Mo2Sn3S6Se4 (P3m1)

Mo2Sn3S6Se4 was built from V2Sn3S6Se4 (P3m1; itself made from SnS2 by substitution) by replacing V by Mo.

Method
VASP relaxed the cell in r2SCAN+rVV10, with PBE PAW potentials (S, Se, Mo_sv, Sn_d), a 500 eV cutoff, Gaussian smearing of 0.1 eV. That geometry also served for the hybrid HSE06 (VASP).

Computing times, on virtual CPUs of a shared Intel Xeon server
Method | k-points | One run
r2SCAN+rVV10 (VASP) | 10×10×1 | 3.6 min on 12 CPUs
HSE06 (VASP) | 10×10×1 | 48 min on 16 CPUs
One run is the wall time to compute the 15-atom cell from scratch, at fixed geometry with those k-points, plus any analysis of its bands, orbitals and charges, which differs between methods. HSE06 (VASP) takes its exact exchange from every second k-point along each axis.

A machine-learned potential finds that this structure, once disturbed, distorts and gains at least 50 meV per atom. The formation energy's elemental references include the S8 molecule. HSE06 tends to make a metal's bands too wide and its moments too large, so a GGA is often nearer to measurement. The density of states is a broadened average over interpolated bands, and can be 20% or more from the value at the Fermi level itself. A review of the runs doubts the density of states, as the average over energy may be far from the value at the Fermi level itself, and can even change the other way.

Structure
data_Mo2Sn3S6Se4
_symmetry_space_group_name_H-M 'P3m1'
_symmetry_Int_Tables_number 156
_cell_length_a 3.573
_cell_length_b 3.573
_cell_length_c 30.062
_cell_angle_alpha 90
_cell_angle_beta 90
_cell_angle_gamma 120
loop_
_atom_site_label
_atom_site_fract_x
_atom_site_fract_y
_atom_site_fract_z
S1 0.3333 0.6667 0.2532
S2 0.6667 0.3333 0.3477
S3 0.6667 0.3333 0.5504
S4 0.6667 0.3333 0.7471
S5 0.3333 0.6667 0.8467
S6 0.6667 0.3333 0.9484
Mo1 0 0 0.2087
Mo2 0 0 0.5951
Se1 0.3333 0.6667 0.0535
Se2 0.6667 0.3333 0.1559
Se3 0.3333 0.6667 0.4527
Se4 0.3333 0.6667 0.6477
Sn1 0 0 0.9984
Sn2 0 0 0.3976
Sn3 0 0 0.7969

Properties
Formation energy (eV/atom): r2SCAN+rVV10 gives −0.484
Volume per atom (Å³): r2SCAN+rVV10 gives 22.16
Density of states within 0.4 eV of E_F (states/eV per atom): r2SCAN+rVV10 gives 0.29, HSE06 gives 0.15

It has no band gap in r2SCAN+rVV10, and the states at the Fermi level are mainly Mo d. It has none in HSE06 either.